Relaxed structures: TiPd3

In TiPd3, one Ti atom in 8 was replaced by V, Nb or Ta. All runs used one cell of 32 atoms, in which the atoms and the lattice relaxed.

TiPd3 (Pm-3m), relaxed in r2SCAN+D3(BJ):
{"group": "Pm-3m", "cell": {"a": 3.87}, "sites": [["Pd", "3c", 0, 0.5, 0.5], ["Ti", "1a", 0, 0, 0]]}

V substituting for Ti in TiPd3 (Pm-3m), 1 in 8, spin-polarized, relaxed in r2SCAN:
{"group": "Pm-3m", "cell": {"a": 7.786}, "sites": [["Pd", "12i", 0, 0.2512, 0.2512], ["Pd", "12j", 0.2503, 0.2503, 0.5], ["Ti", "1b", 0.5, 0.5, 0.5], ["Ti", "3c", 0, 0.5, 0.5], ["Ti", "3d", 0, 0, 0.5], ["V", "1a", 0, 0, 0]]}

V substituting for Ti in TiPd3 (Pm-3m), 1 in 8, spin-polarized, relaxed in PBEsol:
{"group": "Pm-3m", "cell": {"a": 7.73}, "sites": [["Pd", "12i", 0, 0.2501, 0.2501], ["Pd", "12j", 0.2501, 0.2501, 0.5], ["Ti", "1b", 0.5, 0.5, 0.5], ["Ti", "3c", 0, 0.5, 0.5], ["Ti", "3d", 0, 0, 0.5], ["V", "1a", 0, 0, 0]]}

V substituting for Ti in TiPd3 (Pm-3m), 1 in 8, spin-polarized, relaxed in r2SCAN+D3(BJ):
{"group": "Pm-3m", "cell": {"a": 7.74}, "sites": [["Pd", "12i", 0, 0.251, 0.251], ["Pd", "12j", 0.2503, 0.2503, 0.5], ["Ti", "1b", 0.5, 0.5, 0.5], ["Ti", "3c", 0, 0.5, 0.5], ["Ti", "3d", 0, 0, 0.5], ["V", "1a", 0, 0, 0]]}

Nb substituting for Ti in TiPd3 (Pm-3m), 1 in 8, relaxed in r2SCAN:
{"group": "Pm-3m", "cell": {"a": 7.8}, "sites": [["Nb", "1a", 0, 0, 0], ["Pd", "12i", 0, 0.2504, 0.2504], ["Pd", "12j", 0.2501, 0.2501, 0.5], ["Ti", "1b", 0.5, 0.5, 0.5], ["Ti", "3c", 0, 0.5, 0.5], ["Ti", "3d", 0, 0, 0.5]]}

Nb substituting for Ti in TiPd3 (Pm-3m), 1 in 8, relaxed in PBEsol:
{"group": "Pm-3m", "cell": {"a": 7.748}, "sites": [["Nb", "1a", 0, 0, 0], ["Pd", "12i", 0, 0.2504, 0.2504], ["Pd", "12j", 0.2501, 0.2501, 0.5], ["Ti", "1b", 0.5, 0.5, 0.5], ["Ti", "3c", 0, 0.5, 0.5], ["Ti", "3d", 0, 0, 0.5]]}

Nb substituting for Ti in TiPd3 (Pm-3m), 1 in 8, relaxed in r2SCAN+D3(BJ):
{"group": "Pm-3m", "cell": {"a": 7.755}, "sites": [["Nb", "1a", 0, 0, 0], ["Pd", "12i", 0, 0.2505, 0.2505], ["Pd", "12j", 0.2502, 0.2502, 0.5], ["Ti", "1b", 0.5, 0.5, 0.5], ["Ti", "3c", 0, 0.5, 0.5], ["Ti", "3d", 0, 0, 0.5]]}

Ta substituting for Ti in TiPd3 (Pm-3m), 1 in 8, relaxed in r2SCAN:
{"group": "Pm-3m", "cell": {"a": 7.798}, "sites": [["Pd", "12i", 0, 0.2499, 0.2499], ["Pd", "12j", 0.2499, 0.2499, 0.5], ["Ta", "1a", 0, 0, 0], ["Ti", "1b", 0.5, 0.5, 0.5], ["Ti", "3c", 0, 0.5, 0.5], ["Ti", "3d", 0, 0, 0.5]]}

Ta substituting for Ti in TiPd3 (Pm-3m), 1 in 8, relaxed in PBEsol:
{"group": "Pm-3m", "cell": {"a": 7.747}, "sites": [["Pd", "12i", 0, 0.25, 0.25], ["Pd", "12j", 0.25, 0.25, 0.5], ["Ta", "1a", 0, 0, 0], ["Ti", "1b", 0.5, 0.5, 0.5], ["Ti", "3c", 0, 0.5, 0.5], ["Ti", "3d", 0, 0, 0.5]]}

Ta substituting for Ti in TiPd3 (Pm-3m), 1 in 8, relaxed in r2SCAN+D3(BJ):
{"group": "Pm-3m", "cell": {"a": 7.754}, "sites": [["Pd", "12i", 0, 0.25, 0.25], ["Pd", "12j", 0.25, 0.25, 0.5], ["Ta", "1a", 0, 0, 0], ["Ti", "1b", 0.5, 0.5, 0.5], ["Ti", "3c", 0, 0.5, 0.5], ["Ti", "3d", 0, 0, 0.5]]}
